Relaxed structures: Al4N3P

In Al4N3P, a fraction x of the Al atoms was replaced by Ga. Every composition used one cell of 8 atoms with 4 of these sites, and the atoms and the lattice relaxed.

Al2Ga2N3P (Pm), relaxed in r2SCAN (VASP):
{"group": "Pm", "cell": {"a": 5.393, "b": 3.315, "c": 5.788, "beta": 90.17}, "sites": [["Al", "1b", 0.4739, 0.5, 0.3735], ["Al", "1b", 0.9859, 0.5, 0.6667], ["Ga", "1a", 0.0475, 0, 0.1689], ["Ga", "1a", 0.4816, 0, 0.7987], ["N", "1a", 0.1109, 0, 0.8144], ["N", "1b", 0.1285, 0.5, 0.3568], ["N", "1b", 0.6255, 0.5, 0.6602], ["P", "1a", 0.6262, 0, 0.1607]]}

AlGa3N3P (Pm), relaxed in PBEsol (VASP):
{"group": "Pm", "cell": {"a": 5.447, "b": 3.328, "c": 5.809, "beta": 90.06}, "sites": [["Al", "1b", 0.4737, 0.5, 0.3717], ["Ga", "1a", 0.0488, 0, 0.168], ["Ga", "1a", 0.4807, 0, 0.8005], ["Ga", "1b", 0.9829, 0.5, 0.6671], ["N", "1a", 0.1167, 0, 0.8216], ["N", "1b", 0.1308, 0.5, 0.3487], ["N", "1b", 0.6158, 0.5, 0.662], ["P", "1a", 0.6306, 0, 0.1605]]}
